Computed properties of Sr2NiCu (Amm2)

Sr2NiCu was modelled from La2NiCu (Amm2) by replacing La by Sr.

Method
Structure relaxed by PBEsol in a DFT program. Relaxed separately: the hybrid HSE06.

Computing times, on virtual CPUs of a shared AMD EPYC server
Method | k-points | One run
PBEsol | 8×10×10 | 62 s on 1 CPU
r2SCAN | 8×10×10 | 1.8 min on 1 CPU
HSE06 | 7×8×8 | 65 s on 6 CPUs
One run is the wall time to compute the 4-atom cell from scratch, at fixed geometry with those k-points, plus any analysis of its bands, orbitals and charges, which differs between methods.

The properties listed below are for a state with no moment on Ni. The plasma energy is the unscreened one, from the bands' slopes on the Fermi surface, which was sampled on a fine grid of its own, and not on the k-mesh. It is not the plasmon's energy, which is shifted by transitions between bands. Among metals that have been measured, Drude fits to optical data mostly come within 10% of such values for simple and noble metals. They are up to about 40% lower for transition metals and their compounds, and lower still for strongly correlated ones. The mean over directions is a root mean square. The resistivity is only the part that phonons cause in a perfect, ordered crystal, by the Boltzmann equation with harmonic phonons and no thermal expansion. In tests, half of 74 compounds measured 1.1 to 2 times r2SCAN's value, or 1.2 to 2.1 times PBEsol's, in part from their defects. A quarter measured more, carbides often several times as much, and a few about a third less than was computed. The mean over directions is the inverse of the mean conductivity, and is near a polycrystal's value. HSE06 tends to make a metal's bands too wide and its moments too large, so a GGA is often nearer to measurement.

Structure
The crystal is orthorhombic (Amm2). Its primitive cell in JSON:
{"lattice_angstrom": [[4.1951, 0.0, 0.0], [0.0, 2.1635, 5.6661], [0.0, -2.1635, 5.6661]], "species": ["Ni", "Cu", "Sr", "Sr"], "fractional": [[0.0, 0.3152, 0.3152], [0.5, 0.4169, 0.4169], [0.0, 0.0035, 0.0035], [0.5, 0.7255, 0.7255]]}

Stability
At 0 K, PBEsol finds no imaginary vibration in a supercell of 192 atoms.

Properties
Property | PBEsol | HSE06
Formation energy (eV/atom) | 0.005 | 0.003
Volume per atom (Å³) | 25.71 | 27.54
Resistivity from phonons at 300 K (mean over directions), in μΩ cm | 17.3 | n/a
Drude plasma energy (mean over directions), in eV | 3.57 | n/a

It has no band gap in PBEsol. It has none in HSE06 either.